Relaxed structures: SrTa4O11

In SrTa4O11, one O atom in 22 (site 2 of 3) was replaced by P, S or Se. All runs used one cell of 32 atoms, in which the atoms and the lattice relaxed.

P substituting for O (site 2 of 3) in SrTa4O11 (P6322), 1 in 22, spin-polarized, relaxed in HSE06:
32
Lattice="6.192 0 0 -3.096 5.7123 -0.0385 0 -0.0883 12.279" pbc="T T T"
P 1.561 0 0
Ta 4.055 0 0
O 2.28 4.118 0.012
Ta 4.198 3.336 0.06
O -0.035 3.847 0.53
O 3.8 0.386 1.897
O 1.564 2.091 1.881
O 4.036 3.136 1.952
Ta 3.053 1.812 3.086
Sr 0.005 3.793 3.101
O 2.484 0.302 4.221
O 4.684 2.057 4.251
O 2.124 3.103 4.272
O -0.018 3.753 5.725
Ta 2.292 -0.044 6.14
O 4.523 -0.044 6.14
Ta -1.04 1.901 6.112
Ta 2.056 3.723 6.129
O -2.392 4.414 6.082
O 0.704 1.21 6.158
O 3.078 1.871 6.515
O -0.972 2.521 7.968
O 1.588 3.567 7.989
O -0.612 5.322 8.019
Sr 3.101 1.831 9.139
Ta -0.043 3.812 9.155
O 0.94 2.488 10.289
O 0.704 5.238 10.343
O -1.532 3.533 10.359
O 3.061 1.777 11.71
O -0.816 1.506 12.228
Ta 1.102 2.288 12.18

P substituting for O (site 2 of 3) in SrTa4O11 (P6322), 1 in 22, spin-polarized, relaxed in PBEsol:
32
Lattice="6.18 0 0 -3.09 5.6977 -0.0414 0 -0.0942 12.2979" pbc="T T T"
P 1.557 0 0
Ta 4.054 0 0
O 2.28 4.11 0.009
Ta 4.19 3.331 0.067
O -0.032 3.844 0.545
O 3.799 0.381 1.901
O 1.556 2.072 1.875
O 4.027 3.137 1.964
Ta 3.046 1.803 3.089
Sr 0.004 3.779 3.104
O 2.48 0.291 4.224
O 4.678 2.049 4.251
O 2.108 3.086 4.274
O -0.019 3.74 5.73
Ta 2.294 -0.047 6.149
O 4.517 -0.047 6.149
Ta -1.045 1.905 6.119
Ta 2.045 3.698 6.137
O -2.383 4.394 6.086
O 0.707 1.209 6.171
O 3.071 1.864 6.527
O -0.982 2.517 7.982
O 1.588 3.554 8.006
O -0.61 5.312 8.032
Sr 3.094 1.825 9.153
Ta -0.044 3.801 9.168
O 0.937 2.466 10.293
O -1.534 3.532 10.382
O 0.709 5.222 10.356
O 3.058 1.759 11.712
O -0.81 1.493 12.247
Ta 1.1 2.273 12.19

P substituting for O (site 2 of 3) in SrTa4O11 (P6322), 1 in 22, spin-polarized, relaxed in r2SCAN:
32
Lattice="6.2008 0 0 -3.1004 5.7184 -0.0389 0 -0.0891 12.3045" pbc="T T T"
P 1.555 0 0
Ta 4.061 0 0
O 2.28 4.126 0.014
Ta 4.202 3.344 0.062
O -0.035 3.846 0.536
O 3.809 0.385 1.903
O 1.563 2.089 1.886
O 4.037 3.143 1.957
Ta 3.056 1.813 3.093
Sr 0.006 3.799 3.106
O 2.486 0.302 4.23
O 4.695 2.056 4.257
O 2.128 3.105 4.281
O -0.015 3.756 5.737
Ta -1.042 1.906 6.123
Ta 2.059 3.724 6.143
O -2.391 4.414 6.092
Ta 2.296 -0.045 6.152
O 4.537 -0.045 6.152
O 0.71 1.215 6.174
O 3.085 1.873 6.528
O -0.972 2.525 7.985
O 1.594 3.573 8.009
O -0.615 5.327 8.036
Sr 3.107 1.83 9.16
Ta -0.044 3.816 9.173
O 0.937 2.487 10.308
O -1.537 3.54 10.38
O 0.709 5.245 10.363
O 3.065 1.783 11.73
Ta 1.101 2.285 12.203
O -0.82 1.503 12.252

S substituting for O (site 2 of 3) in SrTa4O11 (P6322), 1 in 22, relaxed in HSE06:
32
Lattice="6.1835 0 0 -3.0917 5.6818 -0.0158 0 -0.0357 12.2943" pbc="T T T"
S 1.501 0 0
Ta 3.99 0 0
Ta 4.19 3.364 0.025
O 2.272 4.126 0.015
O -0.035 3.823 0.488
O 3.766 0.381 1.898
O 1.558 2.161 1.911
O 4.057 3.105 1.929
Ta 3.067 1.84 3.093
Sr -0.003 3.812 3.112
O 2.488 0.332 4.231
O 4.679 2.081 4.264
O 2.135 3.125 4.287
O -0.008 3.758 5.743
Ta 2.299 -0.018 6.147
O 4.53 -0.018 6.147
Ta -1.031 1.926 6.133
Ta 2.06 3.72 6.146
O -2.377 4.408 6.11
O 0.715 1.238 6.169
O 3.084 1.889 6.536
O -0.957 2.521 7.992
O 1.587 3.565 8.014
O -0.604 5.314 8.048
Sr 3.089 1.834 9.167
Ta -0.024 3.807 9.185
O 0.965 2.541 10.35
O -1.534 3.485 10.367
O 0.674 5.265 10.381
O 3.057 1.823 11.79
O -0.82 1.52 12.264
Ta 1.098 2.282 12.253

S substituting for O (site 2 of 3) in SrTa4O11 (P6322), 1 in 22, relaxed in PBEsol:
32
Lattice="6.1741 0 0 -3.0871 5.6714 -0.0169 0 -0.0379 12.3143" pbc="T T T"
S 1.495 0 0
Ta 3.984 0 0
Ta 4.186 3.358 0.028
O 2.271 4.121 0.012
O -0.033 3.821 0.502
O 3.761 0.378 1.903
O 1.551 2.152 1.91
O 4.051 3.106 1.937
Ta 3.063 1.834 3.097
Sr -0.002 3.802 3.115
O 2.486 0.324 4.235
O 4.675 2.08 4.266
O 2.122 3.112 4.291
O -0.008 3.75 5.748
Ta -1.036 1.933 6.142
O -2.368 4.393 6.116
Ta 2.301 -0.019 6.157
O 4.527 -0.019 6.157
O 0.719 1.24 6.182
Ta 2.051 3.7 6.156
O 3.079 1.883 6.55
O -0.965 2.521 8.006
O 1.588 3.554 8.031
O -0.601 5.309 8.062
Sr 3.085 1.832 9.182
Ta -0.024 3.8 9.2
O 0.964 2.528 10.36
O -1.536 3.482 10.387
O 0.674 5.256 10.395
O 3.054 1.812 11.795
O -0.816 1.512 12.286
Ta 1.099 2.275 12.27

S substituting for O (site 2 of 3) in SrTa4O11 (P6322), 1 in 22, relaxed in r2SCAN:
32
Lattice="6.1938 0 0 -3.0969 5.6893 -0.0152 0 -0.0345 12.3188" pbc="T T T"
S 1.496 0 0
Ta 3.998 0 0
Ta 4.196 3.372 0.025
O 2.274 4.136 0.016
O -0.035 3.825 0.493
O 3.774 0.381 1.903
O 1.558 2.162 1.916
O 4.061 3.11 1.933
Ta 3.072 1.843 3.1
Sr -0.003 3.819 3.117
O 2.49 0.334 4.239
O 4.689 2.083 4.271
O 2.139 3.129 4.296
O -0.006 3.763 5.754
Ta -1.034 1.932 6.144
O -2.376 4.411 6.12
Ta 2.302 -0.017 6.159
O 4.544 -0.017 6.159
O 0.72 1.244 6.184
Ta 2.063 3.723 6.159
O 3.091 1.892 6.549
O -0.957 2.526 8.008
O 1.593 3.572 8.033
O -0.607 5.321 8.064
Sr 3.094 1.835 9.187
Ta -0.024 3.812 9.203
O 0.964 2.544 10.371
O -1.539 3.492 10.388
O 0.677 5.274 10.401
O 3.062 1.83 11.811
O -0.823 1.519 12.287
Ta 1.099 2.283 12.278

Se substituting for O (site 2 of 3) in SrTa4O11 (P6322), 1 in 22, relaxed in HSE06:
32
Lattice="6.1862 -0.0545 -0.0259 -3.1435 5.7086 0.0055 -0.0513 -0.0182 12.2967" pbc="T T T"
O -0.872 1.629 0.085
Ta 1.035 2.38 0.069
Ta 4.106 3.4 0.086
O 2.189 4.152 0.18
O -0.145 3.936 0.499
O 3.612 0.384 1.854
O 1.453 2.054 1.911
O 3.977 3.159 1.97
Ta 3.044 1.772 3.119
Sr -0.047 3.832 3.139
O 2.463 0.291 4.245
O 4.648 1.995 4.238
O 2.07 3.074 4.27
O -0.075 3.731 5.748
Ta 1.999 3.652 6.144
O -2.452 4.429 6.139
O 1.376 5.617 6.132
O 0.714 1.234 6.181
Ta -1.045 1.888 6.157
Ta -0.857 5.639 6.185
O 3.074 1.838 6.526
O -0.966 2.483 8.001
O 1.535 3.5 7.995
O -0.645 5.295 8.078
Sr 3.029 1.806 9.177
Ta -0.06 3.756 9.223
O 0.99 2.682 10.413
O -1.538 3.363 10.378
O 0.779 5.304 10.36
Se 1.284 0.026 11.49
O 2.967 1.876 11.869
Ta 3.898 0.007 12.214

Se substituting for O (site 2 of 3) in SrTa4O11 (P6322), 1 in 22, relaxed in PBEsol:
32
Lattice="6.1756 -0.0585 -0.0229 -3.1419 5.6957 0.004 -0.045 -0.018 12.3102" pbc="T T T"
O -0.87 1.62 0.088
Ta 1.029 2.373 0.07
Ta 4.093 3.399 0.085
O 2.186 4.15 0.192
O -0.151 3.934 0.507
O 3.606 0.375 1.856
O 1.446 2.035 1.916
O 3.97 3.156 1.98
Ta 3.042 1.765 3.118
Sr -0.049 3.821 3.14
O 4.646 1.989 4.243
O 2.464 0.282 4.252
O 2.058 3.061 4.27
O -0.075 3.722 5.75
Ta 1.988 3.624 6.15
O -2.446 4.416 6.143
O 1.377 5.6 6.143
O 0.725 1.242 6.191
Ta -1.047 1.893 6.163
Ta -0.851 5.624 6.191
O 3.072 1.832 6.54
O -0.97 2.483 8.014
O 1.532 3.484 8.011
O -0.644 5.287 8.095
Sr 3.027 1.798 9.192
Ta -0.054 3.751 9.234
O 1.003 2.675 10.429
O -1.536 3.343 10.398
O 0.793 5.29 10.363
Se 1.274 0.026 11.464
O 2.964 1.863 11.881
Ta 3.896 0.007 12.226

Se substituting for O (site 2 of 3) in SrTa4O11 (P6322), 1 in 22, relaxed in r2SCAN:
32
Lattice="6.1986 -0.0623 -0.0259 -3.1569 5.7115 0.0075 -0.0511 -0.0136 12.3197" pbc="T T T"
O -0.877 1.62 0.098
Ta 1.027 2.373 0.075
Ta 4.103 3.41 0.081
O 2.185 4.16 0.201
O -0.156 3.938 0.497
O 3.61 0.378 1.859
O 1.446 2.041 1.918
O 3.978 3.162 1.974
Ta 3.051 1.77 3.121
Sr -0.049 3.834 3.141
O 4.657 1.988 4.244
O 2.465 0.289 4.257
O 2.071 3.072 4.276
O -0.08 3.73 5.759
O 1.382 5.614 6.144
O 0.724 1.247 6.196
Ta -1.048 1.893 6.167
Ta 1.996 3.642 6.155
O -2.46 4.431 6.152
Ta -0.867 5.64 6.197
O 3.084 1.836 6.54
O -0.967 2.482 8.02
O 1.535 3.5 8.013
O -0.65 5.294 8.097
Sr 3.031 1.801 9.196
Ta -0.061 3.756 9.24
O 1.001 2.701 10.442
O -1.54 3.348 10.403
O 0.782 5.314 10.381
Se 1.262 0.033 11.467
O 2.968 1.879 11.904
Ta 3.909 0.009 12.234
